Relaxed structures from a DFT study of F on N's site in BN (F-43m)

They can include metastable forms and reference structures, such as a clean host or a free molecule. Learned potentials proposed many of the starting structures, and made any amorphous part.

A periodic cell (B64FN63, charge +2), relaxed in DD-RSH-CAM:
128
Lattice="-7.2194 0 7.2194 0 7.2194 7.2194 -7.2194 7.2194 0" pbc="T T T"
B -1.827 3.631 1.82
B -3.588 5.393 1.818
B -5.271 7.072 1.946
B -0.157 1.959 1.961
N -2.71 2.71 2.71
N -4.508 4.509 2.708
N -6.306 6.316 2.705
N -8.12 8.131 2.706
B -1.827 1.818 3.633
B -3.608 3.611 3.612
B -0.015 3.633 3.633
B -9.023 5.413 3.609
B -5.4 5.391 3.631
B -1.806 5.413 3.614
B -7.212 7.224 3.624
B -3.587 7.204 3.632
B -5.42 9.015 3.622
N -4.508 2.709 4.508
N -6.315 4.51 4.512
N -2.707 4.511 4.511
N -8.117 6.319 4.506
N -4.509 6.313 4.513
N -9.926 8.121 4.511
N -6.316 8.12 4.512
N -8.124 9.929 4.514
B -3.588 1.817 5.394
B -9.022 3.607 5.416
B -5.399 3.63 5.394
B -1.804 3.611 5.414
B -10.829 5.413 5.415
B -7.217 5.418 5.418
B -3.606 5.413 5.413
B -0.012 5.396 5.397
B -9.019 7.219 5.418
B -5.412 7.218 5.422
B -1.821 7.205 5.397
B -7.219 9.023 5.423
B -3.613 9.021 5.417
B -5.415 10.823 5.418
N -6.307 2.704 6.318
N -8.117 4.508 6.319
N -4.508 4.514 6.312
N -9.928 6.319 6.319
N -6.314 6.316 6.316
N -2.709 6.313 6.313
N -11.731 8.129 6.316
N -8.121 8.122 6.316
N -4.512 8.12 6.316
N -9.922 9.928 6.311
N -6.318 9.925 6.315
N -8.122 11.727 6.313
B -5.262 1.953 7.065
B -0.13 7.085 7.088
B -7.212 3.624 7.226
B -3.586 3.63 7.205
B -9.019 5.417 7.222
B -5.412 5.421 7.219
B -1.821 5.395 7.207
B -10.812 7.222 7.226
B -7.217 7.22 7.221
B -3.616 7.217 7.219
B -9.016 9.024 7.22
B -5.416 9.022 7.221
B -1.819 9.016 7.226
B -7.219 10.82 7.22
B -3.612 10.823 7.221
B -5.418 12.617 7.225
N -8.118 2.704 8.13
N -9.926 4.511 8.121
N -6.316 4.513 8.12
N -11.732 6.316 8.129
N -8.12 6.316 8.122
N -4.511 6.316 8.12
F -13.545 8.086 8.105
N -9.925 8.12 8.12
N -6.316 8.121 8.12
N -2.709 8.12 8.121
N -11.734 9.922 8.11
N -8.121 9.924 8.119
N -4.512 9.925 8.121
N -9.925 11.73 8.119
N -6.315 11.728 8.12
N -8.12 13.535 8.113
B -5.422 3.622 9.017
B -7.219 5.421 9.026
B -3.612 5.416 9.023
B -9.016 7.217 9.026
B -5.416 7.22 9.022
B -1.818 7.225 9.018
B -10.815 9.015 9.018
B -7.217 9.021 9.023
B -3.617 9.024 9.026
B -9.02 10.823 9.023
B -5.413 10.82 9.026
B -7.212 12.618 9.019
N -8.125 4.515 9.928
N -9.923 6.312 9.929
N -6.317 6.316 9.924
N -11.733 8.109 9.922
N -8.12 8.119 9.924
N -4.511 8.121 9.924
N -13.547 9.923 9.923
N -9.93 9.921 9.92
N -6.315 9.925 9.925
N -11.735 11.725 9.92
N -8.118 11.733 9.921
N -9.922 13.539 9.921
B -5.416 5.416 10.825
B -7.219 7.217 10.822
B -3.612 7.219 10.826
B -9.021 9.021 10.825
B -5.412 9.024 10.821
B -10.829 10.826 10.828
B -7.217 10.824 10.826
N -8.123 6.313 11.727
N -9.924 8.12 11.731
N -6.316 8.121 11.727
N -11.736 9.921 11.725
N -8.117 9.921 11.732
N -13.536 11.73 11.731
N -9.926 11.729 11.73
N -11.734 13.538 11.732
B -5.42 7.223 12.618
B -7.213 9.016 12.619
N -8.118 8.113 13.537
N -9.922 9.92 13.538
N -11.734 11.732 13.538
N -13.543 13.536 13.536

A periodic cell (B64FN63, charge +1, net moment 1 μB), relaxed in DD-RSH-CAM:
128
Lattice="-7.2194 0 7.2194 0 7.2194 7.2194 -7.2194 7.2194 0" pbc="T T T"
B -1.814 3.615 1.81
B -3.602 5.402 1.81
B -0.102 1.907 1.935
B -5.319 7.127 1.924
N -2.708 2.704 2.702
N -4.511 4.507 2.702
N -6.311 6.308 2.712
N -8.125 8.123 2.712
B -1.818 1.808 3.621
B -3.609 3.607 3.604
B -0.006 3.621 3.623
B -5.408 5.398 3.62
B -1.806 5.41 3.604
B -7.217 7.216 3.622
B -3.595 7.21 3.622
B -5.412 9.02 3.625
N -4.51 2.706 4.5
N -6.317 4.508 4.506
N -2.708 4.507 4.505
N -8.121 6.313 4.51
N -4.511 6.311 4.51
N -9.926 8.117 4.506
N -6.317 8.118 4.511
N -8.123 9.924 4.51
B -3.594 1.809 5.393
B -5.406 3.622 5.393
B -1.804 3.606 5.41
B -7.218 5.411 5.415
B -3.61 5.411 5.41
B -0.007 5.394 5.393
B -9.024 7.216 5.416
B -5.413 7.214 5.417
B -1.822 7.208 5.393
B -7.22 9.021 5.418
B -3.61 9.018 5.415
B -5.415 10.825 5.416
N -6.312 2.705 6.305
N -8.118 4.503 6.316
N -4.51 4.512 6.308
N -9.931 6.315 6.317
N -6.316 6.313 6.313
N -2.714 6.31 6.308
N -11.729 8.123 6.305
N -8.122 8.118 6.313
N -4.512 8.117 6.313
N -9.923 9.924 6.307
N -6.317 9.923 6.313
N -8.124 11.721 6.308
B -5.245 1.97 7.042
B -0.188 7.029 7.021
B -7.212 3.611 7.221
B -3.594 3.62 7.207
B -9.022 5.412 7.219
B -5.413 5.415 7.215
B -1.819 5.396 7.208
B -10.824 7.221 7.221
B -7.219 7.216 7.218
B -3.614 7.213 7.215
B -9.02 9.022 7.215
B -5.415 9.019 7.218
B -1.808 9.011 7.217
B -7.222 10.821 7.215
B -3.611 10.823 7.217
B -5.423 12.627 7.218
N -8.107 2.689 8.126
N -9.927 4.508 8.118
N -6.315 4.507 8.117
N -11.743 6.326 8.127
N -8.122 6.313 8.117
N -4.512 6.312 8.116
N -9.927 8.119 8.117
N -6.317 8.117 8.116
N -2.706 8.116 8.116
N -11.726 9.928 8.111
N -8.123 9.922 8.116
N -4.512 9.923 8.117
N -9.929 11.725 8.114
N -6.318 11.729 8.116
N -8.131 13.522 8.111
F -13.481 8.137 8.338
B -5.417 3.615 9.021
B -7.22 5.414 9.022
B -3.611 5.412 9.02
B -9.02 7.215 9.022
B -5.415 7.215 9.019
B -1.811 7.216 9.016
B -10.819 9.017 9.021
B -7.219 9.02 9.019
B -3.613 9.02 9.02
B -9.023 10.824 9.019
B -5.415 10.821 9.021
B -7.218 12.623 9.017
N -8.124 4.509 9.922
N -9.925 6.311 9.922
N -6.317 6.312 9.919
N -11.719 8.111 9.939
N -8.122 8.118 9.92
N -4.511 8.117 9.919
N -13.543 9.932 9.937
N -9.928 9.922 9.919
N -6.318 9.922 9.92
N -11.732 11.726 9.919
N -8.121 11.73 9.919
N -9.924 13.534 9.919
B -5.415 5.411 10.823
B -7.221 7.213 10.818
B -3.611 7.215 10.822
B -9.023 9.019 10.823
B -5.414 9.02 10.819
B -10.829 10.825 10.827
B -7.22 10.824 10.822
B -9.024 12.63 10.826
N -8.125 6.31 11.717
N -9.929 8.117 11.724
N -6.318 8.117 11.723
N -11.731 9.923 11.73
N -8.12 9.921 11.726
N -13.536 11.725 11.724
N -9.926 11.727 11.728
N -11.733 13.534 11.727
B -5.42 7.216 12.62
B -7.219 9.014 12.621
B -9.022 10.823 12.632
B -10.831 12.631 12.632
N -8.133 8.113 13.514
N -9.922 9.92 13.535
N -11.733 11.732 13.536
N -13.541 13.521 13.515

A periodic cell (B64FN63), relaxed in DD-RSH-CAM:
128
Lattice="-7.2194 0 7.2194 0 7.2194 7.2194 -7.2194 7.2194 0" pbc="T T T"
B -1.806 3.61 1.808
B -3.599 5.403 1.807
B -9.018 7.216 1.8
B -0.081 1.885 1.928
B -5.3 7.106 1.943
N -2.707 2.704 2.704
N -4.51 4.506 2.7
N -6.306 6.303 2.718
N -8.135 8.128 2.727
B -3.608 3.606 3.604
B -5.408 5.397 3.62
B -7.219 7.215 3.62
B -3.593 7.212 3.621
B -9.033 9.023 3.622
B -5.411 9.024 3.619
B -7.22 10.839 3.622
N -4.507 2.704 4.494
N -6.315 4.51 4.502
N -2.705 4.508 4.507
N -8.12 6.31 4.509
N -4.509 6.312 4.511
N -9.921 8.118 4.502
N -6.313 8.118 4.511
N -8.121 9.925 4.513
B -3.599 1.804 5.4
B -5.407 3.612 5.4
B -7.215 5.409 5.414
B -3.608 5.412 5.415
B -9.021 7.216 5.412
B -5.41 7.214 5.418
B -7.217 9.021 5.417
B -3.604 9.019 5.414
B -9.019 10.824 5.416
N -6.311 2.716 6.288
N -8.117 4.502 6.314
N -4.508 4.513 6.309
N -9.926 6.313 6.313
N -6.314 6.312 6.312
N -2.71 6.312 6.309
N -11.711 8.117 6.286
N -8.119 8.117 6.312
N -4.508 8.119 6.312
N -9.917 9.923 6.309
N -6.313 9.923 6.311
N -8.117 11.721 6.31
B -5.234 1.969 7.019
B -0.168 7.039 7.018
B -7.208 3.599 7.216
B -3.604 3.607 7.211
B -9.019 5.411 7.215
B -5.407 5.412 7.214
B -1.804 5.407 7.211
B -10.831 7.221 7.211
B -7.216 7.215 7.215
B -3.609 7.212 7.214
B -9.019 9.023 7.214
B -5.411 9.021 7.216
B -7.218 10.822 7.215
N -8.108 2.694 8.134
N -9.922 4.507 8.116
N -6.311 4.505 8.115
N -11.74 6.325 8.13
N -8.118 6.312 8.114
N -4.508 6.312 8.117
N -9.926 8.118 8.114
N -6.313 8.117 8.114
N -2.702 8.116 8.115
N -11.723 9.927 8.111
N -8.119 9.923 8.116
N -4.507 9.922 8.114
N -9.922 11.727 8.111
N -6.314 11.731 8.113
N -8.121 13.527 8.11
F -13.588 8.173 8.43
B -7.215 5.411 9.02
B -9.019 7.217 9.019
B -5.409 7.214 9.02
B -10.827 9.021 9.018
B -7.216 9.021 9.019
B -3.606 9.019 9.02
B -12.631 10.823 9.021
B -9.021 10.825 9.018
B -5.413 10.823 9.018
B -10.824 12.628 9.018
B -7.217 12.631 9.018
N -8.12 4.511 9.922
N -9.921 6.313 9.92
N -6.311 6.311 9.917
N -11.717 8.11 9.938
N -8.119 8.119 9.917
N -4.506 8.116 9.918
N -13.545 9.94 9.947
N -9.926 9.922 9.917
N -6.314 9.923 9.918
N -11.727 11.724 9.917
N -8.118 11.73 9.917
N -9.919 13.532 9.916
B -9.021 5.411 10.824
B -7.215 7.215 10.818
B -9.02 9.022 10.82
B -5.41 9.02 10.818
B -10.825 10.825 10.822
B -7.218 10.824 10.82
B -12.628 12.628 10.822
B -9.021 12.629 10.822
B -10.823 14.432 10.821
N -8.119 6.312 11.713
N -9.925 8.119 11.721
N -6.312 8.116 11.721
N -11.725 9.923 11.728
N -8.119 9.923 11.722
N -13.532 11.725 11.722
N -9.922 11.727 11.726
N -11.725 13.53 11.721
B -7.219 5.403 12.619
B -9.028 7.211 12.619
B -7.216 9.02 12.627
B -12.63 10.826 12.632
B -9.018 10.822 12.629
B -10.827 12.631 12.629
B -12.626 14.431 12.627
N -8.131 8.116 13.507
N -9.916 9.919 13.534
N -11.727 11.73 13.533
N -13.533 13.515 13.506
B -9.013 9.012 14.436
B -10.825 10.822 14.434
B -12.636 12.635 14.431

A periodic cell (B64FN63, charge +1, atomic moments summing to 0.5 μB), relaxed in r2SCAN:
128
Lattice="-7.2194 0 7.2194 0 7.2194 7.2194 -7.2194 7.2194 0" pbc="T T T"
B -1.815 1.807 0.006
B -1.825 3.631 1.813
B -3.597 5.401 1.811
B -5.297 7.093 1.927
B -0.175 1.981 1.979
N -2.717 2.713 2.707
N -4.515 4.513 2.707
N -6.315 6.317 2.707
N -8.135 8.131 2.715
B -1.825 1.817 3.627
B -3.614 3.615 3.611
B -0.012 3.63 3.626
B -9.028 5.419 3.61
B -5.411 5.404 3.626
B -1.809 5.42 3.613
B -7.223 7.228 3.619
B -3.602 7.214 3.623
B -5.425 9.027 3.616
N -4.515 2.713 4.506
N -6.321 4.517 4.509
N -2.712 4.516 4.511
N -8.124 6.322 4.509
N -4.515 6.319 4.514
N -9.932 8.126 4.512
N -6.322 8.126 4.511
N -8.129 9.933 4.517
B -3.598 1.815 5.4
B -9.028 3.613 5.416
B -5.411 3.63 5.401
B -1.808 3.616 5.418
B -10.833 5.418 5.415
B -7.224 5.421 5.418
B -3.612 5.42 5.417
B -0.008 5.404 5.401
B -9.026 7.225 5.417
B -5.419 7.224 5.421
B -1.819 7.216 5.405
B -7.225 9.029 5.422
B -3.617 9.027 5.418
B -5.42 10.83 5.417
N -6.317 2.715 6.313
N -8.125 4.514 6.317
N -4.515 4.521 6.314
N -9.932 6.322 6.316
N -6.322 6.321 6.316
N -2.713 6.32 6.315
N -11.728 8.13 6.308
N -8.126 8.125 6.316
N -4.516 8.126 6.316
N -9.926 9.932 6.314
N -6.321 9.929 6.316
N -8.126 11.732 6.315
B -5.26 1.967 7.062
B -0.123 7.093 7.099
B -7.222 3.622 7.225
B -3.6 3.628 7.212
B -9.027 5.421 7.221
B -5.418 5.425 7.22
B -1.821 5.406 7.214
B -10.824 7.226 7.222
B -7.223 7.225 7.221
B -3.618 7.223 7.221
B -9.023 9.029 7.22
B -5.419 9.027 7.221
B -7.224 10.827 7.22
B -3.616 10.83 7.22
B -5.421 12.625 7.221
N -8.133 2.719 8.127
N -9.932 4.517 8.12
N -6.322 4.518 8.121
N -11.73 6.312 8.128
N -8.126 6.322 8.12
N -4.517 6.321 8.121
F -13.522 8.003 8.085
N -9.93 8.125 8.12
N -6.322 8.126 8.12
N -2.712 8.126 8.121
N -11.734 9.933 8.116
N -8.125 9.929 8.12
N -4.517 9.93 8.121
N -9.931 11.735 8.12
N -6.321 11.733 8.12
N -8.129 13.536 8.116
B -5.422 3.621 9.024
B -7.224 5.425 9.027
B -3.616 5.421 9.025
B -9.024 7.224 9.026
B -5.419 7.225 9.025
B -1.816 7.227 9.025
B -10.827 9.024 9.02
B -7.223 9.027 9.025
B -3.619 9.028 9.026
B -9.026 10.83 9.024
B -5.419 10.827 9.026
B -7.222 12.627 9.022
N -8.128 4.523 9.928
N -9.928 6.319 9.926
N -6.321 6.322 9.925
N -11.741 8.118 9.919
N -8.125 8.125 9.925
N -4.517 8.126 9.926
N -13.547 9.938 9.931
N -9.934 9.927 9.922
N -6.321 9.93 9.925
N -11.737 11.734 9.923
N -8.125 11.736 9.924
N -9.929 13.541 9.924
B -5.419 5.421 10.828
B -7.224 7.223 10.826
B -3.616 7.224 10.828
B -9.026 9.027 10.827
B -5.418 9.029 10.825
B -10.835 10.832 10.828
B -7.223 10.83 10.827
N -8.126 6.319 11.728
N -9.931 8.125 11.729
N -6.321 8.125 11.73
N -11.738 9.927 11.727
N -8.124 9.928 11.732
N -13.54 11.736 11.73
N -9.931 11.734 11.73
N -11.736 13.542 11.732
B -5.42 7.225 12.626
B -7.22 9.025 12.629
N -8.122 8.12 13.538
N -9.929 9.927 13.536
N -11.737 11.735 13.536
N -13.545 13.531 13.527
